Relaxed structures: VSn3S3Se5

Sheets with different numbers of (100) layers were taken from layered VSn3S3Se5, stacked as in the bulk. Indices refer to the conventional cell of the ordered crystal (Pm). Each sheet stands free in vacuum, and its atoms and in-plane lattice relaxed.

A sheet of VSn3S3Se5 (Pm), 1 layer, spin-polarized, relaxed in rVV10:
12
Lattice="13.1296 0 0 0 3.7651 0 0 0 16.3908" pbc="T T F"
Se 5.418 1.883 6.446
S 8.885 0 6.516
Se 2.07 0 6.673
S 11.893 1.883 6.781
V 9.84 1.883 7.63
Sn 6.663 0 8.034
Sn 3.31 1.883 8.243
Sn 13.057 0 8.426
S 7.972 1.883 9.29
Se 10.582 0 9.43
Se 4.53 0 9.816
Se 1.122 1.883 9.989

A sheet of VSn3S3Se5 (Pm), 2 layers, spin-polarized, relaxed in rVV10:
24
Lattice="13.176 0 0 0 3.7748 0 0 0 22.3665" pbc="T T F"
Se 5.509 1.887 6.437
Se 2.093 0 6.577
S 8.932 0 6.576
S 11.927 1.887 6.737
V 9.901 1.887 7.686
Sn 6.719 0 8.065
Sn 3.337 1.887 8.142
Sn 13.111 0 8.333
S 8.001 1.887 9.343
Se 10.695 0 9.456
Se 4.519 0 9.755
Se 1.131 1.887 9.889
S 9.119 0 12.523
Se 5.702 1.887 12.496
Se 2.334 0 12.667
S 12.116 1.887 12.716
V 10.087 1.887 13.613
Sn 6.926 0 14.093
Sn 3.553 1.887 14.267
Sn 0.149 0 14.366
S 8.254 1.887 15.323
Se 10.861 0 15.394
Se 4.763 0 15.849
Se 1.326 1.887 15.949
